Relaxed structures: In3AlN3P

One point defect at a time was put into In3AlN3P: N vacancy (site 1 of 3); P-on-In antisite (site 2 of 3). The perfect cell has 32 atoms. Its lattice was held, and the atoms relaxed.

In3AlN3P (Pm), relaxed in PBEsol (VASP):
{"group": "Pm", "cell": {"a": 5.753, "b": 3.539, "c": 6.347, "beta": 90.64}, "sites": [["Al", "1a", 0.0117, 0, 0.1643], ["In", "1a", 0.517, 0, 0.8779], ["In", "1b", 0.5187, 0.5, 0.2932], ["In", "1b", 0.9526, 0.5, 0.6692], ["N", "1a", 0.3448, 0, 0.1719], ["N", "1a", 0.8917, 0, 0.8752], ["N", "1b", 0.9018, 0.5, 0.2964], ["P", "1b", 0.3816, 0.5, 0.652]]}

A neutral N vacancy (site 1 of 3) in In3AlN3P (Pm), 32-atom cell, relaxed in PBEsol (VASP):
31
Lattice="-5.7174 0 -6.3138 5.7876 0 -6.3791 5.7525 -7.0774 -0.0326" pbc="T T T"
Al 5.897 -6.975 -11.635
N 2.013 -3.482 -11.638
In 2.972 -5.308 -10.891
N 5.179 -5.308 -10.833
In 3.047 -1.742 -10.834
P 2.221 -5.308 -8.596
P 7.907 -5.308 -8.621
In -0.235 -1.81 -8.491
P 2.253 -1.79 -8.545
In 5.464 -5.308 -8.442
In 8.773 -7.052 -7.2
N 5.128 -3.474 -7.19
N -0.624 -0.064 -7.158
In 2.971 -7.049 -7.095
In 2.971 -3.567 -7.095
N -0.576 -3.523 -7.076
Al 5.928 -3.068 -5.546
Al 0.175 -0.47 -5.514
Al 0.109 -3.641 -5.256
N 1.978 -0.057 -5.291
N 2.042 -7.013 -5.197
N 2.042 -3.603 -5.197
N -0.543 -1.906 -4.475
In 3.012 -1.796 -4.488
N 5.209 -1.633 -4.508
In 3.313 -5.308 -4.401
P 2.218 -1.748 -2.199
In -0.27 -1.729 -2.144
In 5.462 -5.308 -2.009
In 2.986 -3.564 -0.821
N -0.611 -0.016 -0.73

A neutral P-on-In antisite (site 2 of 3) in In3AlN3P (Pm), 32-atom cell, relaxed in PBEsol (VASP):
32
Lattice="-5.7174 0 -6.3138 5.7876 0 -6.3791 5.7525 -7.0774 -0.0326" pbc="T T T"
N 2.108 -3.523 -11.602
Al 0.053 0 -11.42
In 3.132 -5.304 -10.864
In 3.03 -1.727 -10.835
N 5.332 -5.241 -10.7
P 2.161 -5.236 -8.623
P 8.169 -5.524 -8.373
In 5.622 -5.232 -8.442
In -0.13 -1.845 -8.41
P 2.416 -1.553 -8.341
N -0.642 0 -7.279
N -0.496 -3.67 -7.203
N 5.257 -3.407 -7.236
In -2.806 0 -7.201
In 3.112 -3.56 -7.142
P 2.996 0 -6.94
N 4.528 0 -6.511
N 2.018 0 -5.578
Al 0.016 0 -5.483
Al 0.138 -3.537 -5.355
Al 5.89 -3.541 -5.387
N 2.072 -3.554 -5.256
N -3.813 0 -5.263
N 5.192 -5.309 -4.73
N -0.561 -1.768 -4.697
In 2.995 -5.351 -4.488
In 3.097 -1.774 -4.517
N 5.296 -1.836 -4.354
In 5.385 -5.556 -2.294
P 2.126 -1.841 -2.277
In -0.367 -1.521 -2.262
In 3.077 -3.518 -0.796
